Relaxed structures: Fe3Co4

A uniaxial stress strained Fe3Co4 along [11-20]. Positive strain is tensile. Indices refer to the conventional cell of the ordered crystal (R-3m). On the cubic axes of the simpler crystal in which Fe and Co aren't told apart, [11-20] is of the type <110>. The atoms and the rest of the lattice relaxed, so that the only stress is the imposed one.

Fe3Co4 (R-3m), +0.8% uniaxial strain along [11-20], relaxed in LDA:
{"group": "C2/m", "cell": {"a": 4.117, "b": 2.402, "c": 13.703, "beta": 95.93}, "sites": [["Co", "4i", 0.1422, 0.5, 0.9271], ["Co", "4i", 0.2142, 0, 0.6429], ["Fe", "2d", 0, 0.5, 0.5], ["Fe", "4i", 0.0712, 0, 0.2138]]}

Fe3Co4 (R-3m), +1.6% uniaxial strain along [11-20], relaxed in LDA:
{"group": "C2/m", "cell": {"a": 4.107, "b": 2.421, "c": 13.69, "beta": 96.1}, "sites": [["Co", "4i", 0.1421, 0.5, 0.9271], ["Co", "4i", 0.2143, 0, 0.6429], ["Fe", "2d", 0, 0.5, 0.5], ["Fe", "4i", 0.071, 0, 0.2138]]}

Fe3Co4 (R-3m), +2.4% uniaxial strain along [11-20], relaxed in LDA:
{"group": "C2/m", "cell": {"a": 4.098, "b": 2.44, "c": 13.68, "beta": 96.27}, "sites": [["Co", "4i", 0.1419, 0.5, 0.9271], ["Co", "4i", 0.2139, 0, 0.6429], ["Fe", "2d", 0, 0.5, 0.5], ["Fe", "4i", 0.0711, 0, 0.2138]]}

Fe3Co4 (R-3m), +2.4% uniaxial strain along [11-20], other dimensions held, relaxed in LDA:
{"group": "C2/m", "cell": {"a": 4.127, "b": 2.44, "c": 13.716, "beta": 95.76}, "sites": [["Co", "4i", 0.1413, 0.5, 0.927], ["Co", "4i", 0.214, 0, 0.6429], ["Fe", "2d", 0, 0.5, 0.5], ["Fe", "4i", 0.0712, 0, 0.2137]]}
